Relaxed structures: MgHf3Pd4

One point defect at a time was put into MgHf3Pd4: Hf-on-Pd antisite; Hf vacancy (site 1 of 3); N interstitial. The perfect cell has 32 atoms. Its lattice was held, and the atoms relaxed.

MgHf3Pd4 (P4/mmm), relaxed in r2SCAN:
{"group": "P4/mmm", "cell": {"a": 4.674, "c": 6.485}, "sites": [["Hf", "1b", 0, 0, 0.5], ["Hf", "1c", 0.5, 0.5, 0], ["Hf", "1d", 0.5, 0.5, 0.5], ["Mg", "1a", 0, 0, 0], ["Pd", "4i", 0, 0.5, 0.2549]]}

MgHf3Pd4 (P4/mmm), relaxed in PBEsol:
{"group": "P4/mmm", "cell": {"a": 4.638, "c": 6.453}, "sites": [["Hf", "1b", 0, 0, 0.5], ["Hf", "1c", 0.5, 0.5, 0], ["Hf", "1d", 0.5, 0.5, 0.5], ["Mg", "1a", 0, 0, 0], ["Pd", "4i", 0, 0.5, 0.2528]]}

A neutral Hf-on-Pd antisite in MgHf3Pd4 (P4/mmm), 32-atom cell, relaxed in r2SCAN:
32
Lattice="4.6741 4.6741 6.4854 -4.6741 4.6741 -6.4854 -4.6741 4.6741 6.4854" pbc="T T T"
Pd -2.281 4.712 -1.664
Pd -4.674 7.011 -1.631
Mg -4.674 4.718 0.034
Hf -6.991 7.011 0.01
Hf -2.358 7.011 0.01
Mg -4.674 9.305 0.034
Hf 0 2.337 1.596
Pd -2.237 4.714 1.605
Pd 0 7.011 1.599
Pd -7.111 9.308 1.605
Pd -2.237 9.308 1.605
Pd -4.674 7.011 1.816
Hf -2.325 2.337 3.223
Hf -4.674 9.35 3.219
Hf 0 4.714 3.303
Hf -2.307 7.011 3.256
Hf 2.307 7.011 3.256
Hf 0 9.308 3.303
Pd -2.393 4.636 4.822
Pd 2.393 4.636 4.822
Pd -2.393 9.386 4.822
Pd -4.674 7.011 4.866
Pd 0 7.011 4.935
Pd -4.674 11.685 4.869
Mg -4.674 9.436 6.415
Mg -4.674 13.934 6.415
Hf -2.292 7.011 6.462
Hf 2.292 7.011 6.462
Pd -2.437 9.388 8.09
Pd 0 7.011 8.168
Hf -2.35 7.011 9.708
Hf 0 9.347 9.704

A neutral Hf-on-Pd antisite in MgHf3Pd4 (P4/mmm), 32-atom cell, relaxed in PBEsol:
32
Lattice="4.6378 4.6378 6.4527 -4.6378 4.6378 -6.4527 -4.6378 4.6378 6.4527" pbc="T T T"
Pd -2.276 4.668 -1.644
Pd -4.638 6.957 -1.604
Mg -4.638 4.669 0.026
Hf -6.937 6.957 0.008
Hf -2.339 6.957 0.008
Mg -4.638 9.244 0.026
Pd 0 6.957 1.548
Hf 0 2.319 1.613
Pd -2.244 4.677 1.598
Pd -7.032 9.236 1.598
Pd -2.244 9.236 1.598
Pd -4.638 6.957 1.767
Hf -2.306 2.319 3.218
Hf 2.306 2.319 3.218
Hf -2.274 6.957 3.244
Hf 2.274 6.957 3.244
Hf -4.638 9.28 3.201
Hf 0 4.678 3.271
Hf 0 9.235 3.271
Pd -2.362 4.608 4.809
Pd 2.362 4.608 4.809
Pd -4.638 6.957 4.823
Pd -2.362 9.305 4.809
Pd -4.638 11.595 4.849
Pd 0 6.957 4.927
Hf -2.293 6.957 6.438
Hf 2.293 6.957 6.438
Mg -4.638 9.346 6.384
Mg -4.638 13.843 6.384
Pd 0 6.957 8.112
Pd -2.394 9.315 8.051
Hf 0 9.272 9.653

A neutral Hf vacancy (site 1 of 3) in MgHf3Pd4 (P4/mmm), 32-atom cell, relaxed in r2SCAN:
{"group": "I4/mmm", "cell": {"a": 9.348, "c": 12.971}, "sites": [["Hf", "2a", 0, 0, 0], ["Hf", "4c", 0, 0.5, 0], ["Hf", "8f", 0.25, 0.25, 0.25], ["Hf", "8h", 0.2284, 0.2284, 0.5], ["Mg", "4d", 0, 0.5, 0.25], ["Mg", "4e", 0, 0, 0.2656], ["Pd", "16n", 0, 0.2443, 0.1173], ["Pd", "16n", 0, 0.2725, 0.365]]}

A neutral Hf vacancy (site 1 of 3) in MgHf3Pd4 (P4/mmm), 32-atom cell, relaxed in PBEsol:
{"group": "I4/mmm", "cell": {"a": 9.276, "c": 12.905}, "sites": [["Hf", "2a", 0, 0, 0], ["Hf", "4c", 0, 0.5, 0], ["Hf", "8f", 0.25, 0.25, 0.25], ["Hf", "8h", 0.2296, 0.2296, 0.5], ["Mg", "4d", 0, 0.5, 0.25], ["Mg", "4e", 0, 0, 0.2637], ["Pd", "16n", 0, 0.2445, 0.1174], ["Pd", "16n", 0, 0.2696, 0.3656]]}

A neutral N interstitial in MgHf3Pd4 (P4/mmm), 32-atom cell, relaxed in r2SCAN:
33
Lattice="4.6741 4.6741 6.4854 -4.6741 4.6741 -6.4854 -4.6741 4.6741 6.4854" pbc="T T T"
Hf -4.667 4.681 -3.253
Hf -2.332 2.374 -3.235
Pd -2.383 4.704 -1.616
Pd -4.644 6.966 -1.616
Mg -0.045 4.655 -0.059
Mg -4.693 9.303 -0.059
Hf -2.222 2.341 -0.046
Hf -2.33 7.018 -0.03
Hf -7.007 7.126 -0.046
Pd -2.372 4.721 1.619
Pd -4.627 6.976 1.619
Pd -0.039 7.018 1.644
Pd -2.33 9.31 1.644
Pd -0.003 2.32 1.68
Pd -7.028 9.345 1.68
Hf -2.345 7.003 3.239
Hf -2.3 2.342 3.25
Hf -0.024 4.664 3.251
Hf -4.684 9.324 3.251
Pd -2.409 4.717 4.738
Pd -4.631 6.939 4.738
Pd 2.328 4.693 4.848
Pd 0.004 7.025 4.787
Pd -2.324 9.352 4.787
Pd -4.655 11.676 4.848
Mg -4.653 4.695 6.448
Mg -0.037 9.311 6.479
Hf -2.272 7.076 6.56
Pd 0.363 6.703 8.016
Pd -2.646 9.711 8.016
N -1.242 8.106 8.141
Hf -0.091 9.258 9.578
Hf -2.288 7.06 9.682

A neutral N interstitial in MgHf3Pd4 (P4/mmm), 32-atom cell, relaxed in PBEsol:
33
Lattice="4.6378 4.6378 6.4527 -4.6378 4.6378 -6.4527 -4.6378 4.6378 6.4527" pbc="T T T"
Hf -4.626 4.649 -3.242
Pd -2.371 4.678 -1.606
Pd -4.598 6.905 -1.606
Hf -2.212 2.328 -0.05
Mg -0.051 4.617 -0.062
Hf -6.948 7.064 -0.05
Mg -4.659 9.225 -0.062
Hf -2.305 6.97 -0.031
Pd -0.005 2.314 1.648
Pd -2.351 4.685 1.604
Pd -4.59 6.924 1.604
Pd -0.032 6.963 1.63
Pd -2.312 9.243 1.63
Pd -6.962 9.27 1.648
Hf -2.277 2.329 3.234
Hf -0.028 4.628 3.241
Hf -6.946 6.998 3.234
Hf -2.324 6.952 3.224
Hf -4.647 9.248 3.241
Pd -2.4 4.685 4.731
Pd -4.59 6.875 4.731
Pd 2.297 4.665 4.824
Pd 0.017 6.973 4.778
Pd -2.303 9.292 4.778
Pd -4.611 11.573 4.824
Mg -4.624 4.651 6.419
Hf -2.262 7.014 6.523
Mg -0.038 9.237 6.454
Pd 0.341 6.643 7.982
Pd -2.632 9.616 7.982
N -1.221 8.055 8.087
Hf -0.094 9.182 9.535
Hf -2.272 7.003 9.632
